Crystal record: OsS2I12 (C2/m)

OsS2I12 was modelled from OsSe2Br12 (C2/m) by replacing Se by S, then replacing Br by I.

Our DFT code relaxed the cell in rVV10, with our DFT code's soft PAW datasets, plane waves to 420 eV, Gaussian smearing of 0.02 eV. That geometry also served for r2SCAN+rVV10 (VASP).

Computing times, on virtual CPUs of a shared AMD EPYC server
Method | k-points | One run
rVV10 (our DFT code) | 3×3×5 | 1.9 min on 2 CPUs
rMS-RPBEl (VASP) | 3×3×5 | not given
r2SCAN+rVV10 (VASP) | 3×3×5 | not given
HISS (our DFT code) | 2×2×3 | 2 min on 4 CPUs
HSE06 (our DFT code) | 2×2×3 | 1.7 min on 4 CPUs
One run is the wall time to compute the 15-atom cell from scratch, at fixed geometry with those k-points, plus any analysis of its bands, orbitals and charges, which differs between methods.

A machine-learned potential finds that this structure, once disturbed, distorts and gains at least 7 meV per atom. Spin-orbit coupling is left out of the properties listed below, though the crystal holds I and Os. The formation energy's elemental references include the I2 molecule and the S8 molecule. The spins were started parallel, and another order may lie lower.

Property | Method and value
Band gap (eV) | rVV10 gives 0.00, r2SCAN+rVV10 gives 0.24
Formation energy (eV/atom) | rVV10 gives −0.323
Spin moment per atom (μB) | rVV10 gives 0.13, r2SCAN+rVV10 gives 0.13
Volume per atom (Å³) | rVV10 gives 39.84
Bulk modulus (GPa) | rVV10 gives 13
Shear modulus (GPa) | rVV10 gives 4
Highest TO phonon at Γ (cm⁻¹) | rVV10 gives 285

It has no band gap in rVV10.

At 0 K, rVV10 finds no imaginary vibration at the zone centre.

The crystal is monoclinic, C2/m (No. 12), with a = 15.275 Å, b = 12.284 Å, c = 6.806 Å, β = 110.6°. Its sites are S 4i (0.3089, 0, 0.209); I 4i (0.1111, 0, 0.767), 4i (0.3855, 0, 0.592), 8j (0.1095, 0.1566, 0.258), 8j (0.3667, 0.1649, 0.041); Os 2a (0, 0, 0). Os has 6 I at 2.70 to 2.74 Å; S has 3 I at 2.45 to 2.63 Å.